Relaxed structures: Al2GaB6

In Al2GaB6, every Al atom was replaced by Ti, Mn or In. Each began in the structure of Al2GaB6, and the atoms and the lattice relaxed within its symmetry.

Al2GaB6 (R-3m), relaxed in SG4 (VASP):
{"group": "R-3m", "cell": {"a": 5.222, "c": 9.969}, "sites": [["Al", "6c", 0, 0, 0.3323], ["B", "18g", 0, 0.3324, 0.5], ["Ga", "3a", 0, 0, 0]]}

Al2GaB6 (R-3m), relaxed in WC (GPAW):
{"group": "R-3m", "cell": {"a": 5.235, "c": 10.046}, "sites": [["Al", "6c", 0, 0, 0.332], ["B", "18g", 0, 0.3322, 0.5], ["Ga", "3a", 0, 0, 0]]}

Al2GaB6 (R-3m), relaxed in r2SCAN+rVV10 (our DFT code):
{"group": "R-3m", "cell": {"a": 5.222, "c": 10.005}, "sites": [["Al", "6c", 0, 0, 0.3322], ["B", "18g", 0, 0.3323, 0.5], ["Ga", "3a", 0, 0, 0]]}

Ti2GaB6 (R-3m), relaxed in PBEsol (our DFT code):
{"group": "R-3m", "cell": {"a": 5.195, "c": 9.929}, "sites": [["B", "18g", 0, 0.3328, 0.5], ["Ga", "3a", 0, 0, 0], ["Ti", "6c", 0, 0, 0.3369]]}

Ti2GaB6 (R-3m), relaxed in WC (GPAW):
{"group": "R-3m", "cell": {"a": 5.198, "c": 9.992}, "sites": [["B", "18g", 0, 0.3327, 0.5], ["Ga", "3a", 0, 0, 0], ["Ti", "6c", 0, 0, 0.3367]]}

Ti2GaB6 (R-3m), relaxed in r2SCAN+rVV10 (our DFT code):
{"group": "R-3m", "cell": {"a": 5.2, "c": 10.013}, "sites": [["B", "18g", 0, 0.333, 0.5], ["Ga", "3a", 0, 0, 0], ["Ti", "6c", 0, 0, 0.3368]]}

Ti2GaB6 (R-3m), relaxed in HSE06 (our DFT code):
{"group": "R-3m", "cell": {"a": 5.193, "c": 9.968}, "sites": [["B", "18g", 0, 0.3328, 0.5], ["Ga", "3a", 0, 0, 0], ["Ti", "6c", 0, 0, 0.3371]]}

Mn2GaB6 (R-3m), spin-polarized, relaxed in PBEsol (our DFT code):
{"group": "R-3m", "cell": {"a": 5.163, "c": 9.449}, "sites": [["B", "18g", 0, 0.3327, 0.5], ["Ga", "3a", 0, 0, 0], ["Mn", "6c", 0, 0, 0.3376]]}

Mn2GaB6 (R-3m), spin-polarized, relaxed in WC (GPAW):
{"group": "R-3m", "cell": {"a": 5.17, "c": 9.565}, "sites": [["B", "18g", 0, 0.3325, 0.5], ["Ga", "3a", 0, 0, 0], ["Mn", "6c", 0, 0, 0.3373]]}

Mn2GaB6 (R-3m), spin-polarized, relaxed in r2SCAN+rVV10 (our DFT code):
{"group": "R-3m", "cell": {"a": 5.204, "c": 10.012}, "sites": [["B", "18g", 0, 0.3328, 0.5], ["Ga", "3a", 0, 0, 0], ["Mn", "6c", 0, 0, 0.3347]]}

Mn2GaB6 (R-3m), spin-polarized, relaxed in HSE06 (our DFT code):
{"group": "R-3m", "cell": {"a": 5.256, "c": 10.267}, "sites": [["B", "18g", 0, 0.3325, 0.5], ["Ga", "3a", 0, 0, 0], ["Mn", "6c", 0, 0, 0.3335]]}

In2GaB6 (R-3m), unstable to distortion according to a learned potential, relaxed in PBEsol (our DFT code):
{"group": "R-3m", "cell": {"a": 5.397, "c": 11.554}, "sites": [["B", "18g", 0, 0.3347, 0.5], ["Ga", "3a", 0, 0, 0], ["In", "6c", 0, 0, 0.3334]]}

In2GaB6 (R-3m), unstable to distortion according to a learned potential, relaxed in SG4 (VASP):
{"group": "R-3m", "cell": {"a": 5.394, "c": 11.472}, "sites": [["B", "18g", 0, 0.3348, 0.5], ["Ga", "3a", 0, 0, 0], ["In", "6c", 0, 0, 0.3335]]}

In2GaB6 (R-3m), unstable to distortion according to a learned potential, relaxed in WC (GPAW):
{"group": "R-3m", "cell": {"a": 5.39, "c": 11.656}, "sites": [["B", "18g", 0, 0.3346, 0.5], ["Ga", "3a", 0, 0, 0], ["In", "6c", 0, 0, 0.3335]]}

In2GaB6 (R-3m), unstable to distortion according to a learned potential, relaxed in r2SCAN+rVV10 (our DFT code):
{"group": "R-3m", "cell": {"a": 5.397, "c": 11.657}, "sites": [["B", "18g", 0, 0.3348, 0.5], ["Ga", "3a", 0, 0, 0], ["In", "6c", 0, 0, 0.3336]]}

In2GaB6 (R-3m), unstable to distortion according to a learned potential, relaxed in HSE06 (our DFT code):
{"group": "R-3m", "cell": {"a": 5.398, "c": 11.66}, "sites": [["B", "18g", 0, 0.3347, 0.5], ["Ga", "3a", 0, 0, 0], ["In", "6c", 0, 0, 0.3335]]}

In2GaB6 (R-3m), unstable to distortion according to a learned potential, relaxed in LDA (CP2K):
{"group": "R-3m", "cell": {"a": 5.359, "c": 11.539}, "sites": [["B", "18g", 0, 0.3347, 0.5], ["Ga", "3a", 0, 0, 0], ["In", "6c", 0, 0, 0.3334]]}

Mn2GaB6 (R-3m), held on the lattice of Al2GaB6, spin-polarized, relaxed in r2SCAN (our DFT code):
{"group": "R-3m", "cell": {"a": 5.226, "c": 10.023}, "sites": [["B", "18g", 0, 0.3327, 0.5], ["Ga", "3a", 0, 0, 0], ["Mn", "6c", 0, 0, 0.3345]]}

Mn2GaB6 (R-3m), held on the lattice of Al2GaB6, spin-polarized, relaxed in PBEsol (our DFT code):
{"group": "R-3m", "cell": {"a": 5.226, "c": 9.995}, "sites": [["B", "18g", 0, 0.3326, 0.5], ["Ga", "3a", 0, 0, 0], ["Mn", "6c", 0, 0, 0.3371]]}

Mn2GaB6 (R-3m), held on the lattice of Al2GaB6, spin-polarized, relaxed in WC (GPAW):
{"group": "R-3m", "cell": {"a": 5.235, "c": 10.046}, "sites": [["B", "18g", 0, 0.3324, 0.5], ["Ga", "3a", 0, 0, 0], ["Mn", "6c", 0, 0, 0.3369]]}

Mn2GaB6 (R-3m), held on the lattice of Al2GaB6, spin-polarized, relaxed in r2SCAN+rVV10 (our DFT code):
{"group": "R-3m", "cell": {"a": 5.222, "c": 10.005}, "sites": [["B", "18g", 0, 0.3328, 0.5], ["Ga", "3a", 0, 0, 0], ["Mn", "6c", 0, 0, 0.3347]]}

Mn2GaB6 (R-3m), held on the lattice of Al2GaB6, spin-polarized, relaxed in HSE06 (our DFT code):
{"group": "R-3m", "cell": {"a": 5.223, "c": 10.014}, "sites": [["B", "18g", 0, 0.3325, 0.5], ["Ga", "3a", 0, 0, 0], ["Mn", "6c", 0, 0, 0.3339]]}
